Relaxed structures: BiSb3Te6

Sheets with different numbers of (001) layers were taken from layered BiSb3Te6, stacked as in the bulk. Indices refer to the conventional cell of the ordered crystal (Pm). On the hexagonal axes of the simpler crystal in which Sb and Bi aren't told apart, (001) is of the type {0001}. Each sheet stands free in vacuum, and its atoms and in-plane lattice relaxed.

BiSb3Te6 (Pm), relaxed in PBE+D3(BJ) (VASP):
{"group": "Pm", "cell": {"a": 7.456, "b": 4.299, "c": 10.314, "beta": 103.89}, "sites": [["Bi", "1b", 0.897, 0.5, 0.1955], ["Sb", "1a", 0.401, 0, 0.1987], ["Sb", "1a", 0.6028, 0, 0.8068], ["Sb", "1b", 0.0999, 0.5, 0.798], ["Te", "1a", 0.0024, 0, 0.9949], ["Te", "1a", 0.2125, 0, 0.6302], ["Te", "1a", 0.7827, 0, 0.3726], ["Te", "1b", 0.2962, 0.5, 0.3694], ["Te", "1b", 0.495, 0.5, 0.9986], ["Te", "1b", 0.7105, 0.5, 0.6354]]}

A sheet of BiSb3Te6 (Pm), 1 layer, relaxed in PBE+D3(BJ) (VASP):
10
Lattice="7.4014 0 0 0 4.2617 0 0 0 20.4426" pbc="T T F"
Te 2.485 0 6.493
Te 6.154 2.131 6.515
Sb 4.934 0 8.247
Sb 1.229 2.131 8.17
Te 0.026 0 10.16
Te 3.671 2.131 10.189
Sb 2.484 0 12.213
Bi 6.163 2.131 12.194
Te 1.296 2.131 13.934
Te 4.864 0 13.967

A sheet of BiSb3Te6 (Pm), 2 layers, relaxed in PBE+D3(BJ) (VASP):
20
Lattice="7.4264 0 0 0 4.2797 0 0 0 30.5972" pbc="T T F"
Te 2.543 0 6.561
Te 6.222 2.14 6.586
Sb 1.287 2.14 8.228
Sb 5.003 0 8.306
Te 0.078 0 10.213
Te 3.727 2.14 10.243
Bi 6.232 2.14 12.227
Sb 2.541 0 12.256
Te 4.944 0 14.013
Te 1.336 2.14 13.98
Te 0.054 0 16.589
Te 3.741 2.14 16.637
Sb 6.226 2.14 18.282
Sb 2.513 0 18.366
Te 5.017 0 20.259
Te 1.249 2.14 20.292
Sb 0.053 0 22.309
Bi 3.745 2.14 22.291
Te 6.293 2.14 24.02
Te 2.443 0 24.053
